Relaxed structures: BaSr2CaTe4

In BaSr2CaTe4, every Ca atom was replaced by Mg or Cd. Each began in the structure of BaSr2CaTe4, and the atoms and the lattice relaxed within its symmetry.

BaSr2CaTe4 (Cmmm), relaxed in r2SCAN (our DFT code):
{"group": "Cmmm", "cell": {"a": 9.501, "b": 13.427, "c": 4.745}, "sites": [["Ba", "2a", 0, 0, 0], ["Ca", "2b", 0, 0.5, 0], ["Sr", "4f", 0.25, 0.25, 0.5], ["Te", "4h", 0.233, 0.5, 0.5], ["Te", "4i", 0, 0.2585, 0]]}

BaSr2CaTe4 (Cmmm), relaxed in BLYP (Quantum ESPRESSO):
{"group": "Cmmm", "cell": {"a": 9.693, "b": 13.7, "c": 4.843}, "sites": [["Ba", "2a", 0, 0, 0], ["Ca", "2b", 0, 0.5, 0], ["Sr", "4f", 0.25, 0.25, 0.5], ["Te", "4h", 0.233, 0.5, 0.5], ["Te", "4i", 0, 0.2586, 0]]}

BaSr2CaTe4 (Cmmm), relaxed in SCAN (GPAW):
{"group": "Cmmm", "cell": {"a": 9.497, "b": 13.423, "c": 4.745}, "sites": [["Ba", "2a", 0, 0, 0], ["Ca", "2b", 0, 0.5, 0], ["Sr", "4f", 0.25, 0.25, 0.5], ["Te", "4h", 0.2326, 0.5, 0.5], ["Te", "4i", 0, 0.2589, 0]]}

BaSr2MgTe4 (Cmmm), relaxed in PBEsol (VASP):
{"group": "Cmmm", "cell": {"a": 9.229, "b": 13.064, "c": 4.609}, "sites": [["Ba", "2a", 0, 0, 0], ["Mg", "2b", 0, 0.5, 0], ["Sr", "4f", 0.25, 0.25, 0.5], ["Te", "4h", 0.2209, 0.5, 0.5], ["Te", "4i", 0, 0.2642, 0]]}

BaSr2CdTe4 (Cmmm), relaxed in PBEsol (VASP):
{"group": "Cmmm", "cell": {"a": 9.228, "b": 13.181, "c": 4.627}, "sites": [["Ba", "2a", 0, 0, 0], ["Cd", "2b", 0, 0.5, 0], ["Sr", "4f", 0.25, 0.25, 0.5], ["Te", "4h", 0.2215, 0.5, 0.5], ["Te", "4i", 0, 0.2605, 0]]}

BaSr2CdTe4 (Cmmm), relaxed in BLYP (Quantum ESPRESSO):
{"group": "Cmmm", "cell": {"a": 9.573, "b": 13.8, "c": 4.794}, "sites": [["Ba", "2a", 0, 0, 0], ["Cd", "2b", 0, 0.5, 0], ["Sr", "4f", 0.25, 0.25, 0.5], ["Te", "4h", 0.2233, 0.5, 0.5], ["Te", "4i", 0, 0.2555, 0]]}

BaSr2CdTe4 (Cmmm), relaxed in SCAN (GPAW):
{"group": "Cmmm", "cell": {"a": 9.356, "b": 13.362, "c": 4.679}, "sites": [["Ba", "2a", 0, 0, 0], ["Cd", "2b", 0, 0.5, 0], ["Sr", "4f", 0.25, 0.25, 0.5], ["Te", "4h", 0.2207, 0.5, 0.5], ["Te", "4i", 0, 0.2604, 0]]}
